Orthorhombic Zr4SiC from first principles

This crystal was built from Ti4SiC (Imma; itself made from Ti2C by substitution) by replacing Ti by Zr.

Method
We optimised the atoms and lattice with plane-wave PBEsol in GPAW, keeping the symmetry. For comparison we relaxed it with the machine-learned potential PET-OMAD-S.

Computing times, on virtual CPUs of a shared server
Method | k-points | One run
PBEsol (GPAW) | 8×8×8 | 33 min on 8 CPUs
PET-OMAD-S | n/a | under 1 s on 1 CPU
One run is the wall time to compute the 12-atom cell from scratch, at fixed geometry with those k-points, plus any analysis of its bands, orbitals and charges, which differs between methods.

The density of states is a broadened average over interpolated bands, and can be 20% or more from the value at the Fermi level itself. The formation energy's elemental references include diamond-cubic C.

Structure
data_Zr4SiC
_symmetry_space_group_name_H-M 'Imma'
_symmetry_Int_Tables_number 74
_cell_length_a 6.751
_cell_length_b 7.008
_cell_length_c 9.873
_cell_angle_alpha 90
_cell_angle_beta 90
_cell_angle_gamma 90
loop_
_atom_site_label
_atom_site_fract_x
_atom_site_fract_y
_atom_site_fract_z
C1 0.25 0.25 0.75
Si1 0 0 0.5
Zr1 0 0.5249 0.2398
Zr2 0.228 0.75 0.0185

Properties
Formation energy (eV/atom): PBEsol gives −0.435, PET-OMAD-S gives −0.424
Volume per atom (Å³): PBEsol gives 19.46, PET-OMAD-S gives 19.58
Bulk modulus (GPa): PET-OMAD-S gives 81
Density of states within 0.4 eV of E_F (states/eV per atom): PBEsol gives 0.66

It has no band gap in PBEsol, and the states at the Fermi level are mainly Zr d.

Stability
At 0 K, PET-OMAD-S finds no imaginary vibration at the zone centre.